Relaxed structures: Zr2IrNi3Si4

Biaxial strain was applied to Zr2IrNi3Si4 in the (001) plane. Positive strain is tensile. The atoms and the rest of the lattice relaxed, so that the only stress is the imposed one.

Zr2IrNi3Si4 (P-4m2), relaxed in PBEsol (GPAW):
{"group": "P-4m2", "cell": {"a": 3.828, "c": 9.449}, "sites": [["Ir", "1b", 0.5, 0.5, 0], ["Ni", "1a", 0, 0, 0], ["Ni", "2g", 0, 0.5, 0.6241], ["Si", "1c", 0.5, 0.5, 0.5], ["Si", "1d", 0, 0, 0.5], ["Si", "2g", 0, 0.5, 0.8557], ["Zr", "2g", 0, 0.5, 0.259]]}

Zr2IrNi3Si4 (P-4m2), -0.5% biaxial strain in the (001) plane, relaxed in r2SCAN (VASP):
{"group": "P-4m2", "cell": {"a": 3.826, "c": 9.512}, "sites": [["Ir", "1b", 0.5, 0.5, 0], ["Ni", "1a", 0, 0, 0], ["Ni", "2g", 0, 0.5, 0.6245], ["Si", "1c", 0.5, 0.5, 0.5], ["Si", "1d", 0, 0, 0.5], ["Si", "2g", 0, 0.5, 0.8557], ["Zr", "2g", 0, 0.5, 0.259]]}

Zr2IrNi3Si4 (P-4m2), -0.5% biaxial strain in the (001) plane, relaxed in PBEsol (GPAW):
{"group": "P-4m2", "cell": {"a": 3.808, "c": 9.541}, "sites": [["Ir", "1b", 0.5, 0.5, 0], ["Ni", "1a", 0, 0, 0], ["Ni", "2g", 0, 0.5, 0.6261], ["Si", "1c", 0.5, 0.5, 0.5], ["Si", "1d", 0, 0, 0.5], ["Si", "2g", 0, 0.5, 0.8556], ["Zr", "2g", 0, 0.5, 0.2575]]}

Zr2IrNi3Si4 (P-4m2), +0.5% biaxial strain in the (001) plane, relaxed in r2SCAN (VASP):
{"group": "P-4m2", "cell": {"a": 3.865, "c": 9.378}, "sites": [["Ir", "1b", 0.5, 0.5, 0], ["Ni", "1a", 0, 0, 0], ["Ni", "2g", 0, 0.5, 0.6217], ["Si", "1c", 0.5, 0.5, 0.5], ["Si", "1d", 0, 0, 0.5], ["Si", "2g", 0, 0.5, 0.8562], ["Zr", "2g", 0, 0.5, 0.2608]]}

Zr2IrNi3Si4 (P-4m2), +0.5% biaxial strain in the (001) plane, relaxed in PBEsol (GPAW):
{"group": "P-4m2", "cell": {"a": 3.846, "c": 9.385}, "sites": [["Ir", "1b", 0.5, 0.5, 0], ["Ni", "1a", 0, 0, 0], ["Ni", "2g", 0, 0.5, 0.6228], ["Si", "1c", 0.5, 0.5, 0.5], ["Si", "1d", 0, 0, 0.5], ["Si", "2g", 0, 0.5, 0.8559], ["Zr", "2g", 0, 0.5, 0.2597]]}

Zr2IrNi3Si4 (P-4m2), +1% biaxial strain in the (001) plane, relaxed in r2SCAN (VASP):
{"group": "P-4m2", "cell": {"a": 3.884, "c": 9.326}, "sites": [["Ir", "1b", 0.5, 0.5, 0], ["Ni", "1a", 0, 0, 0], ["Ni", "2g", 0, 0.5, 0.6207], ["Si", "1c", 0.5, 0.5, 0.5], ["Si", "1d", 0, 0, 0.5], ["Si", "2g", 0, 0.5, 0.8565], ["Zr", "2g", 0, 0.5, 0.2612]]}

Zr2IrNi3Si4 (P-4m2), +1% biaxial strain in the (001) plane, relaxed in PBEsol (GPAW):
{"group": "P-4m2", "cell": {"a": 3.865, "c": 9.326}, "sites": [["Ir", "1b", 0.5, 0.5, 0], ["Ni", "1a", 0, 0, 0], ["Ni", "2g", 0, 0.5, 0.6215], ["Si", "1c", 0.5, 0.5, 0.5], ["Si", "1d", 0, 0, 0.5], ["Si", "2g", 0, 0.5, 0.8561], ["Zr", "2g", 0, 0.5, 0.2603]]}

Zr2IrNi3Si4 (P-4m2), +1% biaxial strain in the (001) plane, other dimensions held, relaxed in r2SCAN (VASP):
{"group": "P-4m2", "cell": {"a": 3.884, "c": 9.438}, "sites": [["Ir", "1b", 0.5, 0.5, 0], ["Ni", "1a", 0, 0, 0], ["Ni", "2g", 0, 0.5, 0.6218], ["Si", "1c", 0.5, 0.5, 0.5], ["Si", "1d", 0, 0, 0.5], ["Si", "2g", 0, 0.5, 0.8566], ["Zr", "2g", 0, 0.5, 0.2606]]}

Zr2IrNi3Si4 (P-4m2), +1% biaxial strain in the (001) plane, other dimensions held, relaxed in PBEsol (GPAW):
{"group": "P-4m2", "cell": {"a": 3.865, "c": 9.457}, "sites": [["Ir", "1b", 0.5, 0.5, 0], ["Ni", "1a", 0, 0, 0], ["Ni", "2g", 0, 0.5, 0.623], ["Si", "1c", 0.5, 0.5, 0.5], ["Si", "1d", 0, 0, 0.5], ["Si", "2g", 0, 0.5, 0.8563], ["Zr", "2g", 0, 0.5, 0.2594]]}
